Relaxed structures: MgSe

In MgSe, one Mg atom in 27 was replaced by Ni, Ge or Pt. All runs used one cell of 54 atoms, in which the atoms and the lattice relaxed.

Ni substituting for Mg in MgSe (F-43m), 1 in 27, spin-polarized, relaxed in r2SCAN (our DFT code):
{"group": "F-43m", "cell": {"a": 17.794}, "sites": [["Mg", "16e", 0.1667, 0.1667, 0.6667], ["Mg", "16e", 0.1667, 0.1667, 0.3333], ["Mg", "24f", 0, 0, 0.3334], ["Mg", "48h", 0.0001, 0.1655, 0.8345], ["Ni", "4a", 0, 0, 0], ["Se", "4d", 0.25, 0.25, 0.75], ["Se", "16e", 0.079, 0.079, 0.079], ["Se", "16e", 0.0834, 0.0834, 0.4166], ["Se", "24g", 0.0829, 0.25, 0.25], ["Se", "48h", 0.0833, 0.0833, 0.75]]}

Ni substituting for Mg in MgSe (F-43m), 1 in 27, spin-polarized, relaxed in PBEsol (our DFT code):
{"group": "F-43m", "cell": {"a": 17.754}, "sites": [["Mg", "16e", 0.1667, 0.1667, 0.6667], ["Mg", "16e", 0.1668, 0.1668, 0.3332], ["Mg", "24f", 0, 0, 0.3334], ["Mg", "48h", 0.0001, 0.1651, 0.1651], ["Ni", "4a", 0, 0, 0], ["Se", "4d", 0.25, 0.25, 0.75], ["Se", "16e", 0.0778, 0.0778, 0.0778], ["Se", "16e", 0.0834, 0.0834, 0.4166], ["Se", "24g", 0.0827, 0.25, 0.25], ["Se", "48h", 0.0832, 0.0832, 0.75]]}

Ni substituting for Mg in MgSe (F-43m), 1 in 27, spin-polarized, relaxed in r2SCAN+rVV10 (our DFT code):
{"group": "F-43m", "cell": {"a": 17.736}, "sites": [["Mg", "16e", 0.1667, 0.1667, 0.6667], ["Mg", "16e", 0.1667, 0.1667, 0.3333], ["Mg", "24f", 0, 0, 0.3334], ["Mg", "48h", 0.0001, 0.1654, 0.8346], ["Ni", "4a", 0, 0, 0], ["Se", "4d", 0.25, 0.25, 0.75], ["Se", "16e", 0.0789, 0.0789, 0.0789], ["Se", "16e", 0.0834, 0.0834, 0.4166], ["Se", "24g", 0.0828, 0.25, 0.25], ["Se", "48h", 0.0833, 0.0833, 0.75]]}

Ge substituting for Mg in MgSe (F-43m), 1 in 27, relaxed in r2SCAN (our DFT code):
{"group": "F-43m", "cell": {"a": 17.885}, "sites": [["Ge", "4a", 0, 0, 0], ["Mg", "16e", 0.1666, 0.1666, 0.3334], ["Mg", "16e", 0.1667, 0.1667, 0.6667], ["Mg", "24f", 0, 0, 0.3334], ["Mg", "48h", 0.0003, 0.1677, 0.8323], ["Se", "4d", 0.25, 0.25, 0.75], ["Se", "16e", 0.0833, 0.0833, 0.4167], ["Se", "16e", 0.0874, 0.0874, 0.0874], ["Se", "24g", 0.0836, 0.25, 0.25], ["Se", "48h", 0.0834, 0.0834, 0.7499]]}

Ge substituting for Mg in MgSe (F-43m), 1 in 27, relaxed in PBEsol (our DFT code):
{"group": "F-43m", "cell": {"a": 17.851}, "sites": [["Ge", "4a", 0, 0, 0], ["Mg", "16e", 0.1666, 0.1666, 0.3334], ["Mg", "16e", 0.1667, 0.1667, 0.6667], ["Mg", "24f", 0, 0, 0.3334], ["Mg", "48h", 0.0003, 0.1677, 0.8323], ["Se", "4d", 0.25, 0.25, 0.75], ["Se", "16e", 0.0833, 0.0833, 0.4167], ["Se", "16e", 0.0869, 0.0869, 0.0869], ["Se", "24g", 0.0837, 0.25, 0.25], ["Se", "48h", 0.0834, 0.0834, 0.7499]]}

Ge substituting for Mg in MgSe (F-43m), 1 in 27, relaxed in r2SCAN+rVV10 (our DFT code):
{"group": "F-43m", "cell": {"a": 17.827}, "sites": [["Ge", "4a", 0, 0, 0], ["Mg", "16e", 0.1666, 0.1666, 0.3334], ["Mg", "16e", 0.1667, 0.1667, 0.6667], ["Mg", "24f", 0, 0, 0.3334], ["Mg", "48h", 0.0004, 0.1677, 0.8323], ["Se", "4d", 0.25, 0.25, 0.75], ["Se", "16e", 0.0833, 0.0833, 0.4167], ["Se", "16e", 0.0874, 0.0874, 0.0874], ["Se", "24g", 0.0836, 0.25, 0.25], ["Se", "48h", 0.0834, 0.0834, 0.7499]]}

Ge substituting for Mg in MgSe (F-43m), 1 in 27, relaxed in HSE06 (VASP):
{"group": "F-43m", "cell": {"a": 17.88}, "sites": [["Ge", "4a", 0, 0, 0], ["Mg", "16e", 0.1666, 0.1666, 0.3334], ["Mg", "16e", 0.1667, 0.1667, 0.6667], ["Mg", "24f", 0, 0, 0.3333], ["Mg", "48h", 0.0003, 0.1678, 0.8322], ["Se", "4d", 0.25, 0.25, 0.75], ["Se", "16e", 0.0833, 0.0833, 0.4167], ["Se", "16e", 0.0874, 0.0874, 0.0874], ["Se", "24g", 0.0837, 0.25, 0.25], ["Se", "48h", 0.0834, 0.0834, 0.75]]}

Pt substituting for Mg in MgSe (F-43m), 1 in 27, spin-polarized, relaxed in r2SCAN (our DFT code):
{"group": "F-43m", "cell": {"a": 17.824}, "sites": [["Mg", "16e", 0.1667, 0.1667, 0.3333], ["Mg", "16e", 0.1667, 0.1667, 0.6667], ["Mg", "24f", 0, 0, 0.3334], ["Mg", "48h", 0.0006, 0.1663, 0.8337], ["Pt", "4a", 0, 0, 0], ["Se", "4d", 0.25, 0.25, 0.75], ["Se", "16e", 0.0822, 0.0822, 0.0822], ["Se", "16e", 0.0833, 0.0833, 0.4167], ["Se", "24g", 0.0831, 0.25, 0.25], ["Se", "48h", 0.0833, 0.0833, 0.7498]]}

Pt substituting for Mg in MgSe (F-43m), 1 in 27, spin-polarized, relaxed in PBEsol (our DFT code):
{"group": "F-43m", "cell": {"a": 17.787}, "sites": [["Mg", "16e", 0.1667, 0.1667, 0.6667], ["Mg", "16e", 0.1667, 0.1667, 0.3333], ["Mg", "24f", 0, 0, 0.3334], ["Mg", "48h", 0.0005, 0.1661, 0.8339], ["Pt", "4a", 0, 0, 0], ["Se", "4d", 0.25, 0.25, 0.75], ["Se", "16e", 0.0813, 0.0813, 0.0813], ["Se", "16e", 0.0834, 0.0834, 0.4166], ["Se", "24g", 0.0831, 0.25, 0.25], ["Se", "48h", 0.0833, 0.0833, 0.7498]]}

Pt substituting for Mg in MgSe (F-43m), 1 in 27, spin-polarized, relaxed in r2SCAN+rVV10 (our DFT code):
{"group": "F-43m", "cell": {"a": 17.765}, "sites": [["Mg", "16e", 0.1667, 0.1667, 0.6667], ["Mg", "16e", 0.1667, 0.1667, 0.3333], ["Mg", "24f", 0, 0, 0.3334], ["Mg", "48h", 0.0006, 0.1663, 0.8337], ["Pt", "4a", 0, 0, 0], ["Se", "4d", 0.25, 0.25, 0.75], ["Se", "16e", 0.0821, 0.0821, 0.0821], ["Se", "16e", 0.0833, 0.0833, 0.4167], ["Se", "24g", 0.0831, 0.25, 0.25], ["Se", "48h", 0.0833, 0.0833, 0.7498]]}
